CaPbCdO2Cl2 (Cm)

The starting structure is a calculated one from the Open Quantum Materials Database.

Our DFT code relaxed the cell in r2SCAN, with our DFT code's soft PAW datasets, plane waves to 500 eV, Gaussian smearing of 0.02 eV. That geometry also served for the hybrid HSE06 (our DFT code). A copy was also relaxed with PBEsol (our DFT code).

Computing times, on virtual CPUs of a shared AMD EPYC server
Method | k-points | One run
r2SCAN (our DFT code) | 7×7×7 | 2.3 min on 1 CPU
PBEsol (our DFT code) | 7×7×7 | 85 s on 1 CPU
r2SCAN+rVV10 (our DFT code) | 7×7×7 | 78 s on 1 CPU
MS-B86bl (VASP) | 7×7×7 | not given
DD-RSH-CAM (VASP) | 4×4×4 | not given
HSE06 (our DFT code) | 4×4×4 | 1.7 min on 1 CPU
One run is the wall time to compute the 7-atom cell from scratch, at fixed geometry with those k-points, plus any analysis of its bands, orbitals and charges, which differs between methods. One run of DD-RSH-CAM (VASP) leaves out the run for its permittivity. Semilocal runs correct the energies, forces and stresses of HSE06 (our DFT code) for a coarse k-mesh, and a single run's time leaves them out.

Spin-orbit coupling is left out of the properties listed below, though the crystal holds Pb. The HSE06 k-mesh is coarse, which can put its gap about 0.05 eV off.

data_CaPbCdO2Cl2
_symmetry_space_group_name_H-M 'Cm'
_symmetry_Int_Tables_number 8
_cell_length_a 12.49
_cell_length_b 3.827
_cell_length_c 7.248
_cell_angle_alpha 90
_cell_angle_beta 122.69
_cell_angle_gamma 90
loop_
_atom_site_label
_atom_site_fract_x
_atom_site_fract_y
_atom_site_fract_z
O1 0.9866 0 0.2953
O2 0.6178 0 0.1738
Cl1 0.3858 0 0.6199
Cl2 0.2276 0 0.9319
Ca1 0.0129 0 0.0003
Cd1 0.8048 0 0.2446
Pb1 0.6065 0 0.4729

Ca has 3 Cl at 2.98 to 3.01 and 3 O at 2.28 to 2.33 Å; Cd has 4 Cl at 2.71 to 3.02 and 2 O at 2.09 to 2.10 Å; Pb has 3 O at 2.25 to 2.34 Å.

At 0 K, r2SCAN finds no imaginary vibration at the zone centre.

Band gap (eV): r2SCAN gives 3.39, HSE06 gives 4.04, PBEsol gives 2.88
Formation energy (eV/atom): r2SCAN gives −1.915, PBEsol gives −1.721
Volume per atom (Å³): r2SCAN gives 20.83, PBEsol gives 20.31
Mean static permittivity: r2SCAN gives 13.5, PBEsol gives 15.2
Bulk modulus (GPa): PBEsol gives 44
Harmonic-mean electron mass (m_e): HSE06 gives 0.837, PBEsol gives 0.862

In r2SCAN the gap is indirect; the valence edge is mainly O p and Cl p. The hybrid DD-RSH-CAM in the program VASP disagrees on the band gap, giving 5.14 eV.